Li2CrF6 (P42/mnm)

The starting structure is Materials Project mp-555112.

VASP relaxed the atoms and the lattice in PBE+U, with PBE PAW potentials (Li_sv, F, Cr_pv), a 520 eV cutoff, Gaussian smearing of 0.05 eV, U = 3.7 eV on Cr d and 6×5×3 k-points along the computed cell's own vectors. r2SCAN was run once at that geometry, with no U, from the same starting spins. Its potential for Cr has the 3p shell in the core. The spins are collinear and spin–orbit coupling is left out, so no moment has an orbital part. An atom's moment is the part within a sphere round it, so the atoms' moments needn't add up to the cell's. In a test, such moments on V to Ni lay typically 0.2 to 0.4 μB from measured ordered moments. In a test, a search of spin orders like the one below ended with antiparallel spins for three in four known antiferromagnets, and with parallel ones for seven in eight ferromagnets.

Computing times, on virtual CPUs of a shared Intel Xeon server
Method | k-points | Work | Runs | Total CPU time
PBE+U (VASP) | 6×5×3 | 1 cell of 18 atoms, relaxed | 4 | 1.7 h
r2SCAN (VASP) | 6×5×3 | 1 cell of 18 atoms, fixed geometry | 1 | 50 min
A total includes any relaxation, mostly from another method's geometry, and further runs for band edges, spin states, other properties or references, whose cells and meshes can differ.

The PBE+U formation energy is against the pure elements, each relaxed by the same method but with no U on Cr. It includes the fitted corrections of Wang et al. (2021) that the Materials Project uses: −0.462 eV for each F and −1.999 eV for each Cr. In a test on known compounds, such values lay typically 0.05 eV per atom from measured enthalpies, and over 0.18 in one case of ten. It doesn't show whether the crystal is stable against other compounds.

The crystal is tetragonal (P42/mnm). Its 18-atom cell in fractional coordinates:
a, b, c = 4.658, 4.658, 10.143 Å; α, β, γ = 90°, 117.34°, 90°
Li 0.3344 0.5 0.8344
Li 0.3344 0 0.3344
Li 0.6656 0.5 0.1656
Li 0.6656 0 0.6656
F 0.9601 0.8076 0.1525
F 0.0399 0.3076 0.3475
F 0.7193 0.2193 0.5
F 0.2807 0.7193 0
F 0.2807 0.7807 0.5
F 0.7193 0.2807 0
F 0.3449 0.3076 0.6525
F 0.6551 0.8076 0.8475
F 0.6551 0.6924 0.3475
F 0.3449 0.1924 0.1525
F 0.9601 0.6924 0.6525
F 0.0399 0.1924 0.8475
Cr 0 0 0
Cr 0 0.5 0.5

Spin moments in μB, in the same order of atoms:
PBE+U: 0.00 0.00 0.00 0.00 0.00 0.00 −0.02 −0.02 −0.02 −0.02 0.00 0.00 0.00 0.00 0.00 0.00 2.02 2.02
r2SCAN: 0.00 0.00 0.00 0.00 0.01 0.01 −0.02 −0.02 −0.02 −0.02 0.01 0.01 0.01 0.01 0.01 0.01 1.98 1.98

Property | Method and value
Net spin moment of the 18-atom cell | PBE+U gives 4.00 μB, r2SCAN gives 4.00 μB
Formation energy | PBE+U gives −2.965 eV/atom
Volume | PBE+U gives 10.86 Å³ per atom

In PBE+U the state given has parallel spins, and a gap at the computed k-points. Its spins started with sizes of 4 μB on Cr. The crystal was first relaxed from a start with parallel spins, and one other pattern of signs was then tried at that geometry. The first state is the one given. The other had antiparallel spins that cancel, and lay within 1 meV per atom of Cr of it, above or below. So small a difference leaves the true order open. The relaxation kept the symmetry of the atoms and their starting spins. Any distortions of under 0.02 Å were then averaged out. The crystal started in the space group P21/c and ended in P42/mnm.